Relaxed structures: RbLi2InCl6

In RbLi2InCl6, a fraction x of the Cl atoms was replaced by Br. Every composition used one cell of 10 atoms with 6 of these sites, and the atoms and the lattice relaxed.

RbLi2InCl6 (R-3), relaxed in r2SCAN:
{"group": "R-3", "cell": {"a": 6.426, "c": 23.503}, "sites": [["Cl", "18f", 0.0004, 0.3272, 0.44], ["In", "3b", 0, 0, 0.5], ["Li", "6c", 0, 0, 0.1707], ["Rb", "3a", 0, 0, 0]]}

RbLi2InCl6 (R-3), relaxed in r2SCAN+D3(BJ)-ATM:
{"group": "R-3", "cell": {"a": 6.383, "c": 23.294}, "sites": [["Cl", "18f", 0.002, 0.673, 0.4394], ["In", "3b", 0, 0, 0.5], ["Li", "6c", 0, 0, 0.1703], ["Rb", "3a", 0, 0, 0]]}

RbLi2InBrCl5 (P1), relaxed in PBEsol:
10
Lattice="-6.4214 -0.0164 -0.088 3.1966 -5.5596 0.205 3.3221 1.6386 7.8147" pbc="T T T"
Rb 0.116 -0.201 0.031
Cl -2.086 -0.193 2.468
Cl -2.096 -3.803 2.574
Cl 1.157 -1.982 2.575
Li 0.06 -3.842 3.907
Li 0.058 -0.051 3.941
In 3.239 -1.94 4.009
Cl 2.15 -0.057 5.29
Cl 2.144 -3.748 5.395
Br -1.094 -1.893 5.546

RbLi2InBr4Cl2 (P-1), relaxed in PBEsol:
{"group": "P-1", "cell": {"a": 6.593, "b": 6.62, "c": 8.571, "alpha": 72.71, "beta": 70.95, "gamma": 60.16}, "sites": [["Br", "2i", 0.2342, 0.5369, 0.3074], ["Br", "2i", 0.4371, 0.1285, 0.694], ["Cl", "2i", 0.1193, 0.7903, 0.6675], ["In", "1h", 0.5, 0.5, 0.5], ["Li", "2i", 0.1616, 0.1589, 0.4933], ["Rb", "1a", 0, 0, 0]]}

RbLi2InBr4Cl2 (P-1), relaxed in r2SCAN+D3(BJ)-ATM:
{"group": "P-1", "cell": {"a": 6.611, "b": 6.654, "c": 8.522, "alpha": 72.85, "beta": 71.03, "gamma": 60.22}, "sites": [["Br", "2i", 0.2381, 0.533, 0.3042], ["Br", "2i", 0.4373, 0.1306, 0.6974], ["Cl", "2i", 0.1196, 0.7893, 0.6673], ["In", "1h", 0.5, 0.5, 0.5], ["Li", "2i", 0.1638, 0.1589, 0.4912], ["Rb", "1a", 0, 0, 0]]}

RbLi2InBr5Cl (P1), relaxed in PBEsol:
10
Lattice="-6.6666 0.0016 0.0963 3.3346 -5.7875 0.0543 3.2161 1.7846 8.0021" pbc="T T T"
Rb -3.237 -5.641 0.197
Br 1.075 -2.073 2.504
Br -2.332 -0.161 2.519
Cl -2.326 -3.941 2.795
Li -0.13 -3.953 4.021
In 3.274 -2.028 4.029
Li -0.044 -0.037 4.047
Br 2.178 -0.089 5.516
Br 2.183 -3.908 5.579
Br -1.162 -1.962 5.584

RbLi2InBr6 (R-3), relaxed in PBEsol:
{"group": "R-3", "cell": {"a": 6.737, "c": 24.483}, "sites": [["Br", "18f", 0.0022, 0.33, 0.4383], ["In", "3b", 0, 0, 0.5], ["Li", "6c", 0, 0, 0.1683], ["Rb", "3a", 0, 0, 0]]}

RbLi2InBr6 (R-3), relaxed in r2SCAN+D3(BJ)-ATM:
{"group": "R-3", "cell": {"a": 6.774, "c": 24.346}, "sites": [["Br", "18f", 0.004, 0.3418, 0.1042], ["In", "3b", 0, 0, 0.5], ["Li", "6c", 0, 0, 0.169], ["Rb", "3a", 0, 0, 0]]}
